Relaxed structures: Nb2Mo4IrPt

A uniaxial stress strained Nb2Mo4IrPt along [010]. Positive strain is tensile. The atoms and the rest of the lattice relaxed, so that the only stress is the imposed one.

Nb2Mo4IrPt (Pm), relaxed in PW91 (SIESTA):
{"group": "Pm", "cell": {"a": 5.068, "b": 5.05, "c": 5.081, "beta": 90.44}, "sites": [["Ir", "1a", 0.0098, 0, 0.991], ["Mo", "1a", 0.5077, 0, 0.2456], ["Mo", "1b", 0.7512, 0.5, 0.0126], ["Mo", "2c", 0.9919, 0.2462, 0.4911], ["Nb", "1a", 0.5069, 0, 0.7512], ["Nb", "1b", 0.2481, 0.5, 0.0064], ["Pt", "1b", 0.4925, 0.5, 0.5109]]}

Nb2Mo4IrPt (Pm), -1.6% uniaxial strain along [010], relaxed in LDA (our DFT code):
{"group": "Pm", "cell": {"a": 5.0, "b": 4.886, "c": 5.012, "beta": 90.31}, "sites": [["Ir", "1a", 0.0092, 0, 0.9928], ["Mo", "1a", 0.5075, 0, 0.2448], ["Mo", "1b", 0.7502, 0.5, 0.0107], ["Mo", "2c", 0.9924, 0.247, 0.4924], ["Nb", "1a", 0.5068, 0, 0.7508], ["Nb", "1b", 0.248, 0.5, 0.0068], ["Pt", "1b", 0.4934, 0.5, 0.5092]]}

Nb2Mo4IrPt (Pm), -1.6% uniaxial strain along [010], relaxed in r2SCAN (our DFT code):
{"group": "Pm", "cell": {"a": 5.061, "b": 4.944, "c": 5.074, "beta": 90.59}, "sites": [["Ir", "1a", 0.01, 0, 0.9896], ["Mo", "1a", 0.5066, 0, 0.2442], ["Mo", "1b", 0.7503, 0.5, 0.0162], ["Mo", "2c", 0.9921, 0.2462, 0.4898], ["Nb", "1a", 0.5085, 0, 0.7509], ["Nb", "1b", 0.248, 0.5, 0.0063], ["Pt", "1b", 0.4925, 0.5, 0.5132]]}

Nb2Mo4IrPt (Pm), -1.6% uniaxial strain along [010], relaxed in PW91 (SIESTA):
{"group": "Pm", "cell": {"a": 5.09, "b": 4.969, "c": 5.102, "beta": 90.49}, "sites": [["Ir", "1a", 0.0106, 0, 0.9911], ["Mo", "1a", 0.5083, 0, 0.2442], ["Mo", "1b", 0.7498, 0.5, 0.0136], ["Mo", "2c", 0.9917, 0.2472, 0.4911], ["Nb", "1a", 0.5078, 0, 0.7507], ["Nb", "1b", 0.2479, 0.5, 0.0069], ["Pt", "1b", 0.4922, 0.5, 0.5113]]}

Nb2Mo4IrPt (Pm), -0.8% uniaxial strain along [010], relaxed in LDA (our DFT code):
{"group": "Pm", "cell": {"a": 4.989, "b": 4.926, "c": 5.001, "beta": 90.29}, "sites": [["Ir", "1a", 0.0088, 0, 0.9928], ["Mo", "1a", 0.5073, 0, 0.2454], ["Mo", "1b", 0.7509, 0.5, 0.0103], ["Mo", "2c", 0.9925, 0.2468, 0.4925], ["Nb", "1a", 0.5064, 0, 0.751], ["Nb", "1b", 0.2481, 0.5, 0.0066], ["Pt", "1b", 0.4936, 0.5, 0.509]]}

Nb2Mo4IrPt (Pm), -0.8% uniaxial strain along [010], relaxed in r2SCAN (our DFT code):
{"group": "Pm", "cell": {"a": 5.051, "b": 4.984, "c": 5.063, "beta": 90.53}, "sites": [["Ir", "1a", 0.0102, 0, 0.99], ["Mo", "1a", 0.5069, 0, 0.245], ["Mo", "1b", 0.7509, 0.5, 0.0147], ["Mo", "2c", 0.9919, 0.246, 0.4901], ["Nb", "1a", 0.5078, 0, 0.7513], ["Nb", "1b", 0.2481, 0.5, 0.0063], ["Pt", "1b", 0.4923, 0.5, 0.5125]]}

Nb2Mo4IrPt (Pm), -0.8% uniaxial strain along [010], relaxed in PW91 (SIESTA):
{"group": "Pm", "cell": {"a": 5.079, "b": 5.009, "c": 5.091, "beta": 90.47}, "sites": [["Ir", "1a", 0.0103, 0, 0.9911], ["Mo", "1a", 0.508, 0, 0.2449], ["Mo", "1b", 0.7504, 0.5, 0.0131], ["Mo", "2c", 0.9918, 0.2467, 0.4911], ["Nb", "1a", 0.5074, 0, 0.7509], ["Nb", "1b", 0.248, 0.5, 0.0067], ["Pt", "1b", 0.4923, 0.5, 0.5112]]}

Nb2Mo4IrPt (Pm), +0.8% uniaxial strain along [010], relaxed in LDA (our DFT code):
{"group": "Pm", "cell": {"a": 4.969, "b": 5.006, "c": 4.981, "beta": 90.27}, "sites": [["Ir", "1a", 0.0081, 0, 0.9927], ["Mo", "1a", 0.507, 0, 0.2465], ["Mo", "1b", 0.752, 0.5, 0.0097], ["Mo", "2c", 0.9927, 0.2462, 0.4925], ["Nb", "1a", 0.5056, 0, 0.7513], ["Nb", "1b", 0.2482, 0.5, 0.0061], ["Pt", "1b", 0.4937, 0.5, 0.5087]]}

Nb2Mo4IrPt (Pm), +0.8% uniaxial strain along [010], relaxed in r2SCAN (our DFT code):
{"group": "Pm", "cell": {"a": 5.031, "b": 5.064, "c": 5.043, "beta": 90.49}, "sites": [["Ir", "1a", 0.0096, 0, 0.9902], ["Mo", "1a", 0.5065, 0, 0.2463], ["Mo", "1b", 0.7523, 0.5, 0.0136], ["Mo", "2c", 0.9919, 0.2453, 0.4904], ["Nb", "1a", 0.5071, 0, 0.7518], ["Nb", "1b", 0.2484, 0.5, 0.0055], ["Pt", "1b", 0.4923, 0.5, 0.5117]]}

Nb2Mo4IrPt (Pm), +0.8% uniaxial strain along [010], relaxed in PW91 (SIESTA):
{"group": "Pm", "cell": {"a": 5.058, "b": 5.09, "c": 5.071, "beta": 90.42}, "sites": [["Ir", "1a", 0.0095, 0, 0.9911], ["Mo", "1a", 0.5075, 0, 0.2463], ["Mo", "1b", 0.7518, 0.5, 0.012], ["Mo", "2c", 0.9919, 0.2461, 0.4911], ["Nb", "1a", 0.5066, 0, 0.7516], ["Nb", "1b", 0.2481, 0.5, 0.0061], ["Pt", "1b", 0.4925, 0.5, 0.5106]]}

Nb2Mo4IrPt (Pm), +1.6% uniaxial strain along [010], relaxed in LDA (our DFT code):
{"group": "Pm", "cell": {"a": 4.96, "b": 5.045, "c": 4.971, "beta": 90.27}, "sites": [["Ir", "1a", 0.0078, 0, 0.9926], ["Mo", "1a", 0.5069, 0, 0.247], ["Mo", "1b", 0.7526, 0.5, 0.0095], ["Mo", "2c", 0.9927, 0.2459, 0.4925], ["Nb", "1a", 0.5053, 0, 0.7514], ["Nb", "1b", 0.2482, 0.5, 0.0059], ["Pt", "1b", 0.4939, 0.5, 0.5085]]}

Nb2Mo4IrPt (Pm), +1.6% uniaxial strain along [010], relaxed in r2SCAN (our DFT code):
{"group": "Pm", "cell": {"a": 5.022, "b": 5.105, "c": 5.033, "beta": 90.47}, "sites": [["Ir", "1a", 0.0093, 0, 0.9903], ["Mo", "1a", 0.5063, 0, 0.2469], ["Mo", "1b", 0.753, 0.5, 0.0131], ["Mo", "2c", 0.9919, 0.245, 0.4906], ["Nb", "1a", 0.5068, 0, 0.7521], ["Nb", "1b", 0.2485, 0.5, 0.0052], ["Pt", "1b", 0.4923, 0.5, 0.5113]]}

Nb2Mo4IrPt (Pm), +1.6% uniaxial strain along [010], relaxed in PW91 (SIESTA):
{"group": "Pm", "cell": {"a": 5.049, "b": 5.131, "c": 5.061, "beta": 90.42}, "sites": [["Ir", "1a", 0.0091, 0, 0.9912], ["Mo", "1a", 0.5074, 0, 0.2469], ["Mo", "1b", 0.7525, 0.5, 0.0116], ["Mo", "2c", 0.992, 0.246, 0.4912], ["Nb", "1a", 0.5063, 0, 0.7518], ["Nb", "1b", 0.2483, 0.5, 0.0058], ["Pt", "1b", 0.4926, 0.5, 0.5103]]}

Nb2Mo4IrPt (Pm), +1.6% uniaxial strain along [010], other dimensions held, relaxed in LDA (our DFT code):
{"group": "Pm", "cell": {"a": 4.978, "b": 5.045, "c": 4.991, "beta": 90.29}, "sites": [["Ir", "1a", 0.0081, 0, 0.9924], ["Mo", "1a", 0.5071, 0, 0.2467], ["Mo", "1b", 0.7524, 0.5, 0.0101], ["Mo", "2c", 0.9925, 0.2458, 0.4922], ["Nb", "1a", 0.5056, 0, 0.7514], ["Nb", "1b", 0.2482, 0.5, 0.0061], ["Pt", "1b", 0.4936, 0.5, 0.509]]}

Nb2Mo4IrPt (Pm), +1.6% uniaxial strain along [010], other dimensions held, relaxed in r2SCAN (our DFT code):
{"group": "Pm", "cell": {"a": 5.04, "b": 5.105, "c": 5.051, "beta": 90.45}, "sites": [["Ir", "1a", 0.0096, 0, 0.99], ["Mo", "1a", 0.5066, 0, 0.2466], ["Mo", "1b", 0.7528, 0.5, 0.0136], ["Mo", "2c", 0.9917, 0.2449, 0.4902], ["Nb", "1a", 0.507, 0, 0.752], ["Nb", "1b", 0.2485, 0.5, 0.0055], ["Pt", "1b", 0.4921, 0.5, 0.5118]]}

Nb2Mo4IrPt (Pm), +1.6% uniaxial strain along [010], other dimensions held, relaxed in PW91 (SIESTA):
{"group": "Pm", "cell": {"a": 5.067, "b": 5.131, "c": 5.08, "beta": 90.38}, "sites": [["Ir", "1a", 0.0095, 0, 0.9908], ["Mo", "1a", 0.5076, 0, 0.2467], ["Mo", "1b", 0.7522, 0.5, 0.0122], ["Mo", "2c", 0.9918, 0.2459, 0.4908], ["Nb", "1a", 0.5065, 0, 0.7518], ["Nb", "1b", 0.2482, 0.5, 0.0061], ["Pt", "1b", 0.4924, 0.5, 0.5108]]}
